Crystal record: LiPbTeF (P4/nmm)

LiPbTeF was built from AgPbTeF (P4/nmm) by replacing Ag by Li.

PBEsol: plane-wave DFT (VASP), gave the structure
HSE06: hybrid DFT (VASP), at the PBEsol geometry
SevenNet-l3i5: machine-learned potential, relaxed for itself

Computing times, on virtual CPUs of a shared Intel Xeon server
Method | k-points | One run
PBEsol (VASP) | 6×6×3 | 2.1 min on 1 CPU
HSE06 (VASP) | 4×4×2 | 3.4 min on 12 CPUs
SevenNet-l3i5 | n/a | under 1 s on 1 CPU
One run is the wall time to compute the 8-atom cell from scratch, at fixed geometry with those k-points, plus any analysis of its bands, orbitals and charges, which differs between methods.

Spin-orbit coupling is left out of the properties listed below, though the crystal holds Pb and Te.

The crystal is tetragonal (P4/nmm). Its primitive cell in POSCAR format:
LiPbTeF
1.0
4.2432 0 0
0 4.2432 0
0 0 9.4953
F Li Te Pb
2 2 2 2
Direct
0 0 0.5
0.5 0.5 0.5
0 0 0
0.5 0.5 0
0.5 0 0.8151
0 0.5 0.1849
0.5 0 0.3504
0 0.5 0.6496

Pb has 4 F at 2.55 Å.

Property | Method and value
Band gap (eV) | PBEsol gives 1.01, HSE06 gives 1.77
Formation energy (eV/atom) | PBEsol gives −1.315, SevenNet-l3i5 gives −1.339
Volume per atom (Å³) | PBEsol gives 21.37, SevenNet-l3i5 gives 22.44
Bulk modulus (GPa) | PBEsol gives 47
Shear modulus (GPa) | PBEsol gives 21
Debye temperature from elasticity (K) | PBEsol gives 208
Highest TO phonon at Γ (cm⁻¹) | PBEsol gives 374, SevenNet-l3i5 gives 316

In PBEsol the gap is indirect; the valence edge is mainly Te p; the conduction edge is mainly Pb p.

At 0 K, PBEsol finds no imaginary vibration at the zone centre, though SevenNet-l3i5 finds it unstable, with imaginary vibration at the zone centre (down to 30i cm⁻¹).